Relaxed structures: Fe5Al8

In Fe5Al8, one Al atom in 16 (12-fold site) was replaced by Ga or Cd. All runs used one cell of 26 atoms, in which the atoms and the lattice relaxed.

Fe5Al8 (I-43m), spin-polarized, relaxed in HSE06 (doubtful):
{"group": "I-43m", "cell": {"a": 8.977}, "sites": [["Al", "8c", 0.105, 0.105, 0.105], ["Al", "24g", 0.0381, 0.3118, 0.3118], ["Fe", "8c", 0.1674, 0.1674, 0.8326], ["Fe", "12e", 0, 0, 0.3536]]}

Fe5Al8 (I-43m), spin-polarized, relaxed in HISS (doubtful):
{"group": "I-43m", "cell": {"a": 9.03}, "sites": [["Al", "8c", 0.1054, 0.1054, 0.1054], ["Al", "24g", 0.0379, 0.3122, 0.3122], ["Fe", "8c", 0.1668, 0.1668, 0.8332], ["Fe", "12e", 0, 0, 0.3508]]}

Ga substituting for Al (12-fold site) in Fe5Al8 (I-43m), 1 in 16, spin-polarized, relaxed in r2SCAN:
{"group": "R3m", "cell": {"a": 12.384, "c": 7.629}, "sites": [["Al", "9b", 0.0857, 0.1714, 0.5634], ["Al", "9b", 0.1437, 0.0718, 0.0748], ["Al", "9b", 0.216, 0.4319, 0.0585], ["Al", "18c", 0.0351, 0.3401, 0.6823], ["Fe", "3a", 0, 0, 0.3325], ["Fe", "9b", 0.0946, 0.5473, 0.9087], ["Fe", "9b", 0.1083, 0.5542, 0.5571], ["Fe", "9b", 0.2137, 0.4273, 0.428], ["Ga", "3a", 0, 0, 0.8024]]}

Ga substituting for Al (12-fold site) in Fe5Al8 (I-43m), 1 in 16, spin-polarized, relaxed in PBEsol:
{"group": "R3m", "cell": {"a": 12.303, "c": 7.587}, "sites": [["Al", "9b", 0.0859, 0.1718, 0.5629], ["Al", "9b", 0.1433, 0.0717, 0.074], ["Al", "9b", 0.2158, 0.4316, 0.0577], ["Al", "18c", 0.0351, 0.3401, 0.6839], ["Fe", "3a", 0, 0, 0.3332], ["Fe", "9b", 0.0942, 0.5471, 0.9097], ["Fe", "9b", 0.1073, 0.5537, 0.5562], ["Fe", "9b", 0.2136, 0.4272, 0.4268], ["Ga", "3a", 0, 0, 0.8016]]}

Ga substituting for Al (12-fold site) in Fe5Al8 (I-43m), 1 in 16, spin-polarized, relaxed in HSE06 (doubtful):
{"group": "R3m", "cell": {"a": 12.645, "c": 7.854}, "sites": [["Al", "9b", 0.0837, 0.1674, 0.5644], ["Al", "9b", 0.1439, 0.0719, 0.075], ["Al", "9b", 0.2157, 0.4314, 0.0614], ["Al", "18c", 0.0334, 0.3381, 0.678], ["Fe", "3a", 0, 0, 0.3304], ["Fe", "9b", 0.0985, 0.5493, 0.9079], ["Fe", "9b", 0.1082, 0.5541, 0.5568], ["Fe", "9b", 0.2159, 0.4319, 0.4325], ["Ga", "3a", 0, 0, 0.8074]]}

Ga substituting for Al (12-fold site) in Fe5Al8 (I-43m), 1 in 16, spin-polarized, relaxed in HISS (doubtful):
{"group": "R3m", "cell": {"a": 12.706, "c": 7.906}, "sites": [["Al", "9b", 0.0818, 0.1637, 0.5653], ["Al", "9b", 0.1443, 0.0721, 0.0762], ["Al", "9b", 0.2156, 0.4312, 0.0642], ["Al", "18c", 0.0323, 0.3367, 0.6742], ["Fe", "3a", 0, 0, 0.3287], ["Fe", "9b", 0.0996, 0.5498, 0.9088], ["Fe", "9b", 0.1081, 0.554, 0.5557], ["Fe", "9b", 0.2167, 0.4334, 0.4357], ["Ga", "3a", 0, 0, 0.8083]]}

Cd substituting for Al (12-fold site) in Fe5Al8 (I-43m), 1 in 16, spin-polarized, relaxed in r2SCAN:
{"group": "R3m", "cell": {"a": 12.593, "c": 7.538}, "sites": [["Al", "9b", 0.0989, 0.1977, 0.5556], ["Al", "9b", 0.1398, 0.0699, 0.0643], ["Al", "9b", 0.2185, 0.437, 0.0565], ["Al", "18c", 0.0357, 0.3463, 0.7048], ["Cd", "3a", 0, 0, 0.7559], ["Fe", "3a", 0, 0, 0.3374], ["Fe", "9b", 0.0946, 0.5473, 0.8996], ["Fe", "9b", 0.1023, 0.5512, 0.5601], ["Fe", "9b", 0.2104, 0.4207, 0.4233]]}

Cd substituting for Al (12-fold site) in Fe5Al8 (I-43m), 1 in 16, spin-polarized, relaxed in PBEsol:
{"group": "R3m", "cell": {"a": 12.487, "c": 7.502}, "sites": [["Al", "9b", 0.0972, 0.1944, 0.5556], ["Al", "9b", 0.1396, 0.0698, 0.064], ["Al", "9b", 0.2179, 0.4358, 0.055], ["Al", "18c", 0.0364, 0.3456, 0.7036], ["Cd", "3a", 0, 0, 0.7595], ["Fe", "3a", 0, 0, 0.3365], ["Fe", "9b", 0.0954, 0.5477, 0.9013], ["Fe", "9b", 0.1021, 0.551, 0.559], ["Fe", "9b", 0.2094, 0.4189, 0.426]]}

Cd substituting for Al (12-fold site) in Fe5Al8 (I-43m), 1 in 16, spin-polarized, relaxed in HSE06 (doubtful):
{"group": "R3m", "cell": {"a": 12.968, "c": 7.625}, "sites": [["Al", "9b", 0.1015, 0.2031, 0.5536], ["Al", "9b", 0.1353, 0.0676, 0.0613], ["Al", "9b", 0.2176, 0.4353, 0.0553], ["Al", "18c", 0.0398, 0.3491, 0.712], ["Cd", "3a", 0, 0, 0.7434], ["Fe", "3a", 0, 0, 0.3392], ["Fe", "9b", 0.0989, 0.5495, 0.8941], ["Fe", "9b", 0.1052, 0.5526, 0.5617], ["Fe", "9b", 0.2129, 0.4257, 0.4224]]}

Cd substituting for Al (12-fold site) in Fe5Al8 (I-43m), 1 in 16, spin-polarized, relaxed in HISS (doubtful):
{"group": "R3m", "cell": {"a": 13.008, "c": 7.682}, "sites": [["Al", "9b", 0.1002, 0.2005, 0.5542], ["Al", "9b", 0.1348, 0.0674, 0.0636], ["Al", "9b", 0.218, 0.4359, 0.0587], ["Al", "18c", 0.0382, 0.3479, 0.7062], ["Cd", "3a", 0, 0, 0.7461], ["Fe", "3a", 0, 0, 0.3406], ["Fe", "9b", 0.0972, 0.5486, 0.8944], ["Fe", "9b", 0.1061, 0.553, 0.5598], ["Fe", "9b", 0.2129, 0.4258, 0.4281]]}
